Relaxed structures: Gd2MoO2

A uniaxial stress strained Gd2MoO2 along [001]. Positive strain is tensile. The atoms and the rest of the lattice relaxed, so that the only stress is the imposed one.

Gd2MoO2 (I4/mmm), -1% uniaxial strain along [001], spin-polarized, relaxed in PBEsol (VASP):
{"group": "I4/mmm", "cell": {"a": 3.898, "c": 12.458}, "sites": [["Gd", "4e", 0, 0, 0.3403], ["Mo", "2a", 0, 0, 0], ["O", "4d", 0, 0.5, 0.25]]}

Gd2MoO2 (I4/mmm), +1% uniaxial strain along [001], spin-polarized, relaxed in PBEsol (VASP):
{"group": "I4/mmm", "cell": {"a": 3.876, "c": 12.709}, "sites": [["Gd", "4e", 0, 0, 0.3398], ["Mo", "2a", 0, 0, 0], ["O", "4d", 0, 0.5, 0.25]]}

Gd2MoO2 (I4/mmm), +2% uniaxial strain along [001], spin-polarized, relaxed in PBEsol (VASP):
{"group": "I4/mmm", "cell": {"a": 3.865, "c": 12.835}, "sites": [["Gd", "4e", 0, 0, 0.3394], ["Mo", "2a", 0, 0, 0], ["O", "4d", 0, 0.5, 0.25]]}

Gd2MoO2 (I4/mmm), +2% uniaxial strain along [001], other dimensions held, spin-polarized, relaxed in PBEsol (VASP):
{"group": "I4/mmm", "cell": {"a": 3.887, "c": 12.835}, "sites": [["Gd", "4e", 0, 0, 0.3389], ["Mo", "2a", 0, 0, 0], ["O", "4d", 0, 0.5, 0.25]]}
